Relaxed structures: BaCuGe3

In BaCuGe3, a fraction x of the Cu atoms was replaced by Ag. Every composition used one cell of 10 atoms with 2 of these sites, and the atoms and the lattice relaxed.

BaCuGe3 (Fmm2), relaxed in SOGGA11 (VASP) (doubtful: the k-mesh, or the interpolation on it, may be too coarse):
{"group": "Fmm2", "cell": {"a": 6.504, "b": 6.549, "c": 10.358}, "sites": [["Ba", "4a", 0, 0, 0.9992], ["Cu", "4a", 0, 0, 0.3579], ["Ge", "4a", 0, 0, 0.6094], ["Ge", "8b", 0.25, 0.25, 0.2484]]}

BaCuGe3 (Fmm2), relaxed in LDA (VASP) (doubtful: the k-mesh, or the interpolation on it, may be too coarse):
{"group": "Fmm2", "cell": {"a": 6.322, "b": 6.364, "c": 9.971}, "sites": [["Ba", "4a", 0, 0, 0.0008], ["Cu", "4a", 0, 0, 0.3569], ["Ge", "4a", 0, 0, 0.6048], ["Ge", "8b", 0.25, 0.25, 0.2503]]}

Ba2CuAgGe6 (Amm2), relaxed in PBEsol (our DFT code):
{"group": "Amm2", "cell": {"a": 6.45, "b": 6.478, "c": 10.223}, "sites": [["Ag", "2b", 0.5, 0, 0.1401], ["Ba", "2a", 0, 0, 0.0049], ["Ba", "2b", 0.5, 0, 0.496], ["Cu", "2a", 0, 0, 0.6407], ["Ge", "2a", 0, 0, 0.3952], ["Ge", "2b", 0.5, 0, 0.885], ["Ge", "8f", 0.2398, 0.2407, 0.7529]]}

Ba2CuAgGe6 (Amm2), relaxed in SOGGA11 (VASP):
{"group": "Amm2", "cell": {"a": 6.586, "b": 6.619, "c": 10.525}, "sites": [["Ag", "2b", 0.5, 0, 0.1408], ["Ba", "2a", 0, 0, 0.0052], ["Ba", "2b", 0.5, 0, 0.4972], ["Cu", "2a", 0, 0, 0.6401], ["Ge", "2a", 0, 0, 0.3912], ["Ge", "2b", 0.5, 0, 0.883], ["Ge", "8f", 0.241, 0.2415, 0.754]]}

Ba2CuAgGe6 (Amm2), relaxed in LDA (VASP):
{"group": "Amm2", "cell": {"a": 6.41, "b": 6.442, "c": 10.124}, "sites": [["Ag", "2b", 0.5, 0, 0.1404], ["Ba", "2a", 0, 0, 0.0044], ["Ba", "2b", 0.5, 0, 0.4959], ["Cu", "2a", 0, 0, 0.641], ["Ge", "2a", 0, 0, 0.3962], ["Ge", "2b", 0.5, 0, 0.8858], ["Ge", "8f", 0.24, 0.2412, 0.7525]]}

Ba2CuAgGe6 (Amm2), relaxed in HSE06 (our DFT code):
{"group": "Amm2", "cell": {"a": 6.49, "b": 6.517, "c": 10.475}, "sites": [["Ag", "2b", 0.5, 0, 0.1387], ["Ba", "2a", 0, 0, 0.0069], ["Ba", "2b", 0.5, 0, 0.4966], ["Cu", "2a", 0, 0, 0.6383], ["Ge", "2a", 0, 0, 0.3921], ["Ge", "2b", 0.5, 0, 0.8845], ["Ge", "8f", 0.2398, 0.2397, 0.7542]]}

BaAgGe3 (Fmm2), relaxed in r2SCAN (our DFT code) (doubtful: the k-mesh, or the interpolation on it, may be too coarse):
{"group": "Fmm2", "cell": {"a": 6.589, "b": 6.627, "c": 10.552}, "sites": [["Ag", "4a", 0, 0, 0.3624], ["Ba", "4a", 0, 0, 0.9978], ["Ge", "4a", 0, 0, 0.6154], ["Ge", "8b", 0.25, 0.25, 0.2438]]}

BaAgGe3 (Fmm2), relaxed in PBEsol (our DFT code) (doubtful: the k-mesh, or the interpolation on it, may be too coarse):
{"group": "Fmm2", "cell": {"a": 6.52, "b": 6.56, "c": 10.397}, "sites": [["Ag", "4a", 0, 0, 0.3627], ["Ba", "4a", 0, 0, 0.9989], ["Ge", "4a", 0, 0, 0.6136], ["Ge", "8b", 0.25, 0.25, 0.244]]}
